Relaxed structures: WReSTe3

In WReSTe3, every W atom was replaced by V or Mo. Each began in the structure of WReSTe3, and the atoms and the lattice relaxed within its symmetry.

WReSTe3 (P3m1), unstable to distortion according to a learned potential, relaxed in PBE+D3(BJ) (VASP):
{"group": "P3m1", "cell": {"a": 3.352, "c": 13.429}, "sites": [["Re", "1a", 0, 0, 0.742], ["S", "1a", 0, 0, 0.3785], ["Te", "1a", 0, 0, 0.1259], ["Te", "1c", "2/3", "1/3", 0.6014], ["Te", "1c", "2/3", "1/3", 0.8835], ["W", "1c", "2/3", "1/3", 0.2687]]}

MoReSTe3 (P3m1), unstable to distortion according to a learned potential, relaxed in PBE+D3(BJ) (VASP):
{"group": "P3m1", "cell": {"a": 3.357, "c": 13.307}, "sites": [["Mo", "1c", "2/3", "1/3", 0.2695], ["Re", "1a", 0, 0, 0.7413], ["S", "1a", 0, 0, 0.3793], ["Te", "1a", 0, 0, 0.126], ["Te", "1c", "2/3", "1/3", 0.5999], ["Te", "1c", "2/3", "1/3", 0.8839]]}

VReSTe3 (P3m1), held on the lattice of WReSTe3, spin-polarized, relaxed in PBE+D3(BJ) (VASP):
{"group": "P3m1", "cell": {"a": 3.352, "c": 13.43}, "sites": [["Re", "1a", 0, 0, 0.7377], ["S", "1a", 0, 0, 0.3746], ["Te", "1a", 0, 0, 0.137], ["Te", "1c", "2/3", "1/3", 0.5952], ["Te", "1c", "2/3", "1/3", 0.8791], ["V", "1c", "2/3", "1/3", 0.2764]]}
